Relaxed structures: W3MoS3Se5

One point defect at a time was put into W3MoS3Se5: S vacancy (site 2 of 3); S-on-Se antisite (site 2 of 5); Se vacancy (site 5 of 5). The perfect cell has 36 atoms. Its lattice was held, and the atoms relaxed.

A neutral S vacancy (site 2 of 3) in W3MoS3Se5 (P3m1), 36-atom cell, relaxed in PBE+D3(BJ) (VASP):
{"group": "P31m", "cell": {"a": 5.595, "c": 25.075}, "sites": [["Mo", "1a", 0, 0, 0.876], ["Mo", "2b", "1/3", "2/3", 0.8762], ["S", "1a", 0, 0, 0.6902], ["S", "2b", "1/3", "2/3", 0.0611], ["S", "2b", "1/3", "2/3", 0.6902], ["S", "3c", 0, 0.6668, 0.3094], ["Se", "1a", 0, 0, 0.1901], ["Se", "1a", 0, 0, 0.5605], ["Se", "2b", "1/3", "2/3", 0.1896], ["Se", "2b", "1/3", "2/3", 0.5605], ["Se", "3c", 0, 0.6665, 0.8087], ["Se", "3c", 0, 0.6666, 0.4391], ["Se", "3c", 0, 0.6673, 0.9437], ["W", "1a", 0, 0, 0.3707], ["W", "2b", "1/3", "2/3", 0.3707], ["W", "3c", 0, 0.6667, 0.6289], ["W", "3c", 0, 0.6728, 0.1218]]}

A neutral S-on-Se antisite (site 2 of 5) in W3MoS3Se5 (P3m1), 36-atom cell, relaxed in PBE+D3(BJ) (VASP):
{"group": "P31m", "cell": {"a": 5.595, "c": 25.075}, "sites": [["Mo", "1a", 0, 0, 0.876], ["Mo", "2b", "1/3", "2/3", 0.876], ["S", "1a", 0, 0, 0.0614], ["S", "1a", 0, 0, 0.1857], ["S", "1a", 0, 0, 0.6898], ["S", "2b", "1/3", "2/3", 0.0628], ["S", "2b", "1/3", "2/3", 0.6898], ["S", "3c", 0, 0.6672, 0.3089], ["Se", "1a", 0, 0, 0.5601], ["Se", "2b", "1/3", "2/3", 0.1921], ["Se", "2b", "1/3", "2/3", 0.5601], ["Se", "3c", 0, 0.6665, 0.9435], ["Se", "3c", 0, 0.6665, 0.4386], ["Se", "3c", 0, 0.6667, 0.8085], ["W", "1a", 0, 0, 0.3702], ["W", "2b", "1/3", "2/3", 0.3701], ["W", "3c", 0, "2/3", 0.6285], ["W", "3c", 0, 0.6704, 0.1238]]}

A neutral Se vacancy (site 5 of 5) in W3MoS3Se5 (P3m1), 36-atom cell, relaxed in PBE+D3(BJ) (VASP):
{"group": "P31m", "cell": {"a": 5.595, "c": 25.075}, "sites": [["Mo", "1a", 0, 0, 0.8756], ["Mo", "2b", "1/3", "2/3", 0.8756], ["S", "1a", 0, 0, 0.0616], ["S", "1a", 0, 0, 0.6904], ["S", "2b", "1/3", "2/3", 0.0616], ["S", "2b", "1/3", "2/3", 0.6884], ["S", "3c", 0, 0.6664, 0.3098], ["Se", "1a", 0, 0, 0.1913], ["Se", "2b", "1/3", "2/3", 0.1913], ["Se", "2b", "1/3", "2/3", 0.5599], ["Se", "3c", 0, 0.6666, 0.8081], ["Se", "3c", 0, 0.6667, 0.9431], ["Se", "3c", 0, 0.6676, 0.4395], ["W", "1a", 0, 0, 0.3709], ["W", "2b", "1/3", "2/3", 0.3712], ["W", "3c", 0, 0.6667, 0.1228], ["W", "3c", 0, 0.6785, 0.628]]}
